Relaxed structures: HfTaC2

Films of HfTaC2 with (110) faces were cut to different thicknesses. Each has the bulk's composition, and bare surfaces. Indices refer to the conventional cell of the ordered crystal (P4/mmm). On the cubic axes of the simpler crystal in which Ta and Hf aren't told apart, (110) is of the type {100}. The in-plane lattice was held at the bulk's, and all atoms relaxed.

The (110) surface of HfTaC2 (P4/mmm), 4.6 Å film, relaxed in PBE (GPAW):
8
Lattice="4.5447 0 0 0 4.5664 0 0 0 15.2808" pbc="T T F"
C 0 0 6.488
Hf 2.272 0 6.521
C 2.272 2.283 6.483
Ta 0 2.283 6.646
Ta 0 0 8.635
C 2.272 0 8.798
C 0 2.283 8.792
Hf 2.272 2.283 8.76

The (110) surface of HfTaC2 (P4/mmm), 6.8 Å film, relaxed in PBE (GPAW):
12
Lattice="4.5447 0 0 0 4.5664 0 0 0 17.5615" pbc="T T F"
C 0 0 6.477
Hf 2.272 0 6.542
C 2.272 2.283 6.462
Ta 0 2.283 6.675
Ta 0 0 8.781
C 2.272 0 8.781
C 0 2.283 8.781
Hf 2.272 2.283 8.781
Ta 0 2.283 10.886
Hf 2.272 0 11.019
C 0 0 11.084
C 2.272 2.283 11.1

The (110) surface of HfTaC2 (P4/mmm), 9.1 Å film, relaxed in PBE (GPAW):
16
Lattice="4.5447 0 0 0 4.5664 0 0 0 19.8423" pbc="T T F"
C 0 0 6.498
Hf 2.272 0 6.535
C 2.272 2.283 6.466
Ta 0 2.283 6.665
C 2.272 0 8.736
C 0 2.283 8.741
Ta 0 0 8.833
Hf 2.272 2.283 8.809
Hf 2.272 0 11.034
Ta 0 2.283 11.009
C 0 0 11.101
C 2.272 2.283 11.106
Ta 0 0 13.177
C 0 2.283 13.344
Hf 2.272 2.283 13.307
C 2.272 0 13.377
